Computed properties of Cs2NaTiCl6 (Fm-3m)

The starting structure is a calculated one from the Alexandria database (agm002225580).

How was it computed?
Structure relaxed by r2SCAN in our DFT code. Relaxed separately: PBEsol (our DFT code) and the machine-learned potential PET-OMat-S.

Computing times, on virtual CPUs of a shared AMD EPYC server
Method | k-points | One run
r2SCAN (our DFT code) | 6×6×6 | 67 s on 1 CPU
r2SCAN (VASP) | 6×6×6 | not given
PBEsol (our DFT code) | 6×6×6 | 36 s on 1 CPU
r2SCAN (our DFT code, second run) | 6×6×6 | 40 s on 1 CPU
HSE06 (VASP) | 3×3×3 | not given
PET-OMat-S | n/a | under 1 s on 1 CPU
PBEsol+DMFT (w2dynamics) | 6×6×6 | not given
One run is the wall time to compute the 10-atom cell from scratch, at fixed geometry with those k-points, plus any analysis of its bands, orbitals and charges, which differs between methods. DMFT's k-points and times are for primitive cells, which can have fewer atoms, and one run covers its bands and all the iterations of its loop.

r2SCAN often misses the gap of magnetic compounds like this one. Bulk Cs2NaTiCl6 was computed with parallel spins. At its relaxed geometry under PBEsol, the lower of two antiparallel starts ends within 15 meV per magnetic atom, so the true order is left open. A review of the runs doubts the band gap and formation energy from r2SCAN (our DFT code) and r2SCAN (our DFT code, second run), as the run may have ended in a false, metastable or unconverged electronic or spin state.

What does the calculation predict?
Property | Method and value
Formation energy (eV/atom) | r2SCAN gives −2.162, PBEsol gives −1.920, PET-OMat-S gives −2.018
Spin moment per atom (μB) | r2SCAN gives 0.10, PBEsol gives 0.10
Volume per atom (Å³) | r2SCAN gives 28.15, PBEsol gives 27.29, PET-OMat-S gives 29.43
Bulk modulus (GPa) | PBEsol gives 23, PET-OMat-S gives 20

It has no band gap in r2SCAN, and the states at the Fermi level are mainly Ti d. The hybrid HSE06 in our DFT code has no result, as its electronic state failed the program's own checks. Dynamical mean-field theory (PBEsol+DMFT in w2dynamics; U = 4.6 eV and J = 0.57 eV on Ti d; a static U of 4 eV on Cl p) describes the paramagnet at 600 K. Such results depend on U and J, and a gap is typically 0.6 eV off. The paramagnet is an insulator, whose states are 87% Ti d just below the gap and 92% just above. It has a gap of about 1.4 eV and unscreened d moments of up to 1.0 μB.

What has been measured?
The measured lattice constant a is 10.394 Å (Morss et al., 1969), while r2SCAN gives 10.404 Å.

What is known of its stability?
At 0 K, PBEsol finds no imaginary vibration at the zone centre.

Where are the atoms?
{"space_group": "Fm-3m (No. 225)", "abc_angstrom": [10.404, 10.404, 10.404], "angles": [90, 90, 90], "sites": [["Na", "4a", 0, 0, 0], ["Cl", "24e", 0, 0, 0.2661], ["Ti", "4b", 0, 0, 0.5], ["Cs", "8c", 0.25, 0.25, 0.25]]}